Relaxed structures: PbSnO3

Films of PbSnO3 with (11-20) faces were cut to different thicknesses. Each has the bulk's composition, and bare surfaces. Indices refer to the conventional cell of the ordered crystal (R-3c). The in-plane lattice was held at the bulk's, and all atoms relaxed.

PbSnO3 (R-3c), relaxed in HSE06:
{"group": "R-3c", "cell": {"a": 5.765, "c": 13.999}, "sites": [["O", "18e", 0, 0.4422, 0.25], ["Pb", "6a", 0, 0, 0.25], ["Sn", "6b", 0, 0, 0]]}

PbSnO3 (R-3c), relaxed in r2SCAN+rVV10:
{"group": "R-3c", "cell": {"a": 5.76, "c": 13.958}, "sites": [["O", "18e", 0, 0.4415, 0.25], ["Pb", "6a", 0, 0, 0.25], ["Sn", "6b", 0, 0, 0]]}

The (11-20) surface of PbSnO3 (R-3c), 5.8 Å film, relaxed in HSE06:
20
Lattice="5.7344 0.0185 0 -0.0844 8.1298 0 0 0 18.4152" pbc="T T F"
Pb -0.021 2.032 6.975
Pb -0.063 6.097 6.975
O 1.277 0.007 7.756
O 1.235 4.072 7.756
O 4.415 4.076 7.756
O 4.373 8.141 7.756
Sn 2.867 0.009 8.932
Sn 2.825 4.074 8.932
O -0.021 2.032 9.158
O -0.063 6.097 9.158
O 2.846 2.042 9.257
O 2.804 6.107 9.257
Sn 0 0 9.484
Sn -0.042 4.065 9.484
O 4.144 0.017 10.659
O 1.548 4.067 10.659
O 4.102 4.082 10.659
O 1.506 8.132 10.659
Pb 2.846 2.042 11.441
Pb 2.804 6.107 11.441

The (11-20) surface of PbSnO3 (R-3c), 5.8 Å film, relaxed in PBEsol:
20
Lattice="5.7272 0 0 -0.1106 8.1378 0 0 0 18.4152" pbc="T T F"
Pb -0.028 2.034 6.969
Pb -0.083 6.103 6.969
O 1.268 0.007 7.733
O 1.212 4.076 7.733
O 4.404 4.062 7.733
O 4.349 8.131 7.733
Sn 2.864 0 8.923
Sn 2.808 4.069 8.923
O -0.028 2.034 9.168
O 2.836 2.034 9.247
O -0.083 6.103 9.168
O 2.781 6.103 9.247
Sn 0 0 9.492
Sn -0.055 4.069 9.492
O 4.132 0.007 10.683
O 1.54 4.062 10.683
O 4.076 4.076 10.683
O 1.485 8.131 10.683
Pb 2.836 2.034 11.446
Pb 2.781 6.103 11.446

The (11-20) surface of PbSnO3 (R-3c), 5.8 Å film, relaxed in r2SCAN:
20
Lattice="5.7388 0.0125 0 -0.0931 8.1419 0 0 0 18.4152" pbc="T T F"
Pb -0.023 2.035 6.965
Pb -0.07 6.106 6.965
O 1.276 0.007 7.748
O 1.23 4.078 7.748
O 4.416 4.076 7.748
O 4.37 8.147 7.748
Sn 2.869 0.006 8.93
Sn 2.823 4.077 8.93
O -0.023 2.035 9.163
O -0.07 6.106 9.163
O 2.846 2.042 9.253
O 2.8 6.113 9.253
Sn 0 0 9.485
Sn -0.047 4.071 9.485
O 4.146 0.014 10.667
O 1.547 4.07 10.667
O 4.099 4.085 10.667
O 1.5 8.141 10.667
Pb 2.846 2.042 11.45
Pb 2.8 6.113 11.45

The (11-20) surface of PbSnO3 (R-3c), 8.7 Å film, relaxed in HSE06:
30
Lattice="5.7344 0.0185 0 -0.0844 8.1298 0 0 0 21.3064" pbc="T T F"
O 1.162 4.174 6.711
O 4.445 8.039 6.711
Pb -0.021 2.032 7.261
O 2.846 2.042 7.48
Pb -0.063 6.097 7.657
Sn 3.015 0.069 7.914
Sn 2.678 4.014 7.914
O 2.804 6.107 8.083
O 1.145 0.224 8.782
O 4.547 3.859 8.782
O 4.014 0.15 9.658
O 1.678 3.934 9.658
O -0.063 6.097 10.259
Pb 2.804 6.107 10.538
Sn 0 0 10.653
Sn -0.042 4.065 10.653
Pb 2.846 2.042 10.768
O -0.021 2.032 11.047
O 3.972 4.215 11.648
O 1.636 7.999 11.648
O 1.103 4.289 12.525
O 4.505 7.924 12.525
O 2.846 2.042 13.224
Sn 2.972 4.134 13.393
Sn 2.635 8.079 13.393
Pb -0.021 2.032 13.649
O 2.804 6.107 13.827
Pb -0.063 6.097 14.046
O 1.205 0.109 14.595
O 4.488 3.974 14.595

The (11-20) surface of PbSnO3 (R-3c), 8.7 Å film, relaxed in PBEsol:
30
Lattice="5.7272 0 0 -0.1106 8.1378 0 0 0 21.3064" pbc="T T F"
O 1.116 4.18 6.698
O 4.445 8.026 6.698
Pb -0.028 2.034 7.286
O 2.836 2.034 7.384
Pb -0.083 6.103 7.676
Sn 3.015 0.067 7.888
Sn 2.657 4.002 7.888
O 2.781 6.103 8.076
O 1.141 0.26 8.788
O 4.531 3.809 8.788
O 3.996 0.16 9.658
O 1.676 3.909 9.658
O -0.083 6.103 10.211
Pb 2.781 6.103 10.535
Sn 0 0 10.653
Sn -0.055 4.069 10.653
Pb 2.836 2.034 10.771
O -0.028 2.034 11.096
O 3.94 4.229 11.648
O 1.621 7.978 11.648
O 1.085 4.329 12.519
O 4.476 7.877 12.519
O 2.836 2.034 13.23
Sn 2.96 4.136 13.418
Sn 2.601 8.071 13.418
Pb -0.028 2.034 13.63
O 2.781 6.103 13.922
Pb -0.083 6.103 14.02
O 1.172 0.112 14.609
O 4.5 3.957 14.609

The (11-20) surface of PbSnO3 (R-3c), 8.7 Å film, relaxed in r2SCAN:
30
Lattice="5.7388 0.0125 0 -0.0931 8.1419 0 0 0 21.3064" pbc="T T F"
O 1.149 4.18 6.701
O 4.45 8.045 6.701
Pb -0.023 2.035 7.287
O 2.846 2.042 7.465
Pb -0.07 6.106 7.663
Sn 3.015 0.064 7.898
Sn 2.678 4.02 7.898
O 2.8 6.113 8.077
O 1.146 0.232 8.792
O 4.546 3.851 8.792
O 4.017 0.152 9.649
O 1.676 3.931 9.649
O -0.07 6.106 10.25
Pb 2.8 6.113 10.549
Sn 0 0 10.653
Sn -0.047 4.071 10.653
Pb 2.846 2.042 10.758
O -0.023 2.035 11.056
O 3.97 4.223 11.658
O 1.629 8.002 11.658
O 1.1 4.303 12.515
O 4.5 7.922 12.515
O 2.846 2.042 13.23
Sn 2.968 4.135 13.408
Sn 2.631 8.091 13.408
Pb -0.023 2.035 13.643
O 2.8 6.113 13.841
Pb -0.07 6.106 14.02
O 1.195 0.109 14.605
O 4.497 3.974 14.605

The (11-20) surface of PbSnO3 (R-3c), 11.6 Å film, relaxed in HSE06:
40
Lattice="5.7344 0.0185 0 -0.0844 8.1298 0 0 0 24.1975" pbc="T T F"
O 1.141 4.167 6.708
O 4.467 8.046 6.708
Pb -0.021 2.032 7.282
O 2.846 2.042 7.492
Pb -0.063 6.097 7.643
Sn 3.039 0.06 7.926
Sn 2.653 4.023 7.926
O 2.804 6.107 8.077
O 1.167 0.203 8.799
O 4.525 3.88 8.799
O 4.024 0.144 9.656
O 1.669 3.939 9.656
O -0.063 6.097 10.291
Sn 5.641 4.086 10.607
Pb 2.804 6.107 10.639
Sn -0.033 8.127 10.607
Pb 2.846 2.042 10.828
O -0.021 2.032 10.926
O 4 4.217 11.817
O 1.608 7.996 11.817
O 1.133 4.208 12.381
O 4.475 8.005 12.381
O 2.846 2.042 13.271
Pb -0.021 2.032 13.369
Sn 2.774 4.077 13.59
Pb -0.063 6.097 13.558
Sn 2.834 8.136 13.59
O 2.804 6.107 13.907
O 1.156 0.135 14.541
O 4.536 3.949 14.541
O 4.034 0.213 15.398
O 1.658 3.871 15.398
O -0.063 6.097 16.121
Sn 0.172 0.051 16.271
Sn 5.521 4.032 16.271
Pb 2.804 6.107 16.555
O -0.021 2.032 16.706
Pb 2.846 2.042 16.916
O 4.008 4.177 17.49
O 1.599 8.037 17.49

The (11-20) surface of PbSnO3 (R-3c), 11.6 Å film, relaxed in PBEsol:
40
Lattice="5.7272 0 0 -0.1106 8.1378 0 0 0 24.1975" pbc="T T F"
O 1.098 4.174 6.69
O 4.463 8.033 6.69
Pb -0.028 2.034 7.304
O 2.836 2.034 7.401
Pb -0.083 6.103 7.662
Sn 3.039 0.058 7.897
Sn 2.633 4.011 7.897
O 2.781 6.103 8.08
O 1.161 0.24 8.793
O 4.511 3.829 8.793
O 4.001 0.15 9.659
O 1.671 3.919 9.659
O -0.083 6.103 10.223
Sn 5.621 4.072 10.605
Pb 2.781 6.103 10.627
Sn -0.06 8.135 10.605
Pb 2.836 2.034 10.811
O -0.028 2.034 10.954
O 3.974 4.242 11.818
O 1.587 7.965 11.818
O 1.11 4.242 12.38
O 4.451 7.965 12.38
O 2.836 2.034 13.243
Pb -0.028 2.034 13.387
Sn 2.757 4.072 13.592
Pb -0.083 6.103 13.57
Sn 2.804 8.135 13.592
O 2.781 6.103 13.975
O 1.137 0.15 14.539
O 4.535 3.919 14.539
O 4.024 0.24 15.405
O 1.648 3.829 15.405
O -0.083 6.103 16.118
Sn 0.176 0.058 16.301
Sn 5.496 4.011 16.301
Pb 2.781 6.103 16.535
O -0.028 2.034 16.797
Pb 2.836 2.034 16.894
O 3.962 4.174 17.508
O 1.599 8.033 17.508

The (11-20) surface of PbSnO3 (R-3c), 11.6 Å film, relaxed in r2SCAN:
40
Lattice="5.7388 0.0125 0 -0.0931 8.1419 0 0 0 24.1975" pbc="T T F"
O 1.127 4.173 6.695
O 4.472 8.052 6.695
Pb -0.023 2.035 7.312
O 2.846 2.042 7.475
Pb -0.07 6.106 7.65
Sn 3.038 0.056 7.906
Sn 2.654 4.027 7.906
O 2.8 6.113 8.071
O 1.17 0.21 8.806
O 4.522 3.873 8.806
O 4.025 0.146 9.644
O 1.667 3.938 9.644
O -0.07 6.106 10.275
Sn 5.645 4.086 10.61
Pb 2.8 6.113 10.636
Sn -0.046 8.139 10.61
Pb 2.846 2.042 10.81
O -0.023 2.035 10.93
O 3.998 4.23 11.822
O 1.601 7.996 11.822
O 1.129 4.223 12.375
O 4.47 8.002 12.375
O 2.846 2.042 13.267
Pb -0.023 2.035 13.388
Sn 2.775 4.08 13.587
Pb -0.07 6.106 13.562
Sn 2.824 8.146 13.587
O 2.8 6.113 13.922
O 1.156 0.139 14.553
O 4.536 3.944 14.553
O 4.039 0.217 15.392
O 1.653 3.867 15.392
O -0.07 6.106 16.127
Sn 0.169 0.05 16.292
Sn 5.523 4.034 16.292
Pb 2.8 6.113 16.548
O -0.023 2.035 16.722
Pb 2.846 2.042 16.885
O 3.997 4.179 17.502
O 1.602 8.046 17.502

The (11-20) surface of PbSnO3 (R-3c), 11.6 Å film, relaxed in r2SCAN+rVV10:
40
Lattice="5.719 0.0097 0 -0.0967 8.1167 0 0 0 24.1975" pbc="T T F"
O 1.111 4.16 6.704
O 4.463 8.025 6.704
Pb -0.024 2.029 7.349
O 2.835 2.034 7.48
Pb -0.073 6.087 7.67
Sn 3.029 0.053 7.908
Sn 2.642 4.015 7.908
O 2.787 6.092 8.075
O 1.172 0.21 8.822
O 4.499 3.858 8.822
O 4.012 0.145 9.646
O 1.659 3.923 9.646
O -0.073 6.087 10.284
Sn 5.622 4.07 10.616
Pb 2.787 6.092 10.643
Sn -0.049 8.115 10.616
Pb 2.835 2.034 10.805
O -0.024 2.029 10.933
O 3.981 4.217 11.827
O 1.593 7.967 11.827
O 1.122 4.212 12.37
O 4.452 7.972 12.37
O 2.835 2.034 13.265
Pb -0.024 2.029 13.393
Sn 2.763 4.065 13.581
Pb -0.073 6.087 13.554
Sn 2.811 8.12 13.581
O 2.787 6.092 13.914
O 1.153 0.14 14.552
O 4.518 3.928 14.552
O 4.031 0.215 15.375
O 1.639 3.853 15.375
O -0.073 6.087 16.122
Sn 0.169 0.048 16.289
Sn 5.501 4.02 16.289
Pb 2.787 6.092 16.528
O -0.024 2.029 16.717
Pb 2.835 2.034 16.848
O 3.97 4.165 17.493
O 1.604 8.02 17.493
